Computed properties of AuAgHg2 (Pmm2)

This crystal was derived from AuAgCd2 (Pmm2; itself made from AuCd by substitution) by replacing Cd by Hg.

We optimised the atoms and lattice with plane-wave PBEsol, keeping the symmetry. For comparison we relaxed it with the machine-learned potential MACE-MPA-0.

Computing times, on virtual CPUs of a shared Intel Xeon (Granite Rapids) server
Method | k-points | One run
PBEsol | 12×8×8 | 3.4 min on 1 CPU
r2SCAN | 12×8×8 | 2.1 min on 1 CPU
MACE-MPA-0 | n/a | under 1 s on 1 CPU
One run is the wall time to compute the 4-atom cell from scratch, at fixed geometry with those k-points, plus any analysis of its bands, orbitals and charges, which differs between methods.

The density of states is a broadened average over interpolated bands, and can be 20% or more from the value at the Fermi level itself. The Fermi velocity is from interpolated bands, which at times puts it 10 to 20% too low.

The crystal is orthorhombic (Pmm2). Its primitive cell in POSCAR format:
AuAgHg2
1.0
3.0686 0 0
0 4.7482 0
0 0 5.1563
Ag Hg Au
1 2 1
Direct
0.5 0.5 0.1673
0 0.5 0.6751
0 0 0.3219
0.5 0 0.8357

At 0 K, MACE-MPA-0 finds no imaginary vibration in a supercell of 64 atoms. In PBEsol it is unstable against its elements.

Property | Method and value
Formation energy (eV/atom) | PBEsol gives 0.021, MACE-MPA-0 gives 0.081
Volume per atom (Å³) | PBEsol gives 18.78, MACE-MPA-0 gives 20.24
Bulk modulus (GPa) | MACE-MPA-0 gives 71
Density of states at E_F (states/eV per atom) | PBEsol gives 0.33
Mean Fermi velocity (10⁵ m/s) | PBEsol gives 11.3

It has no band gap in PBEsol.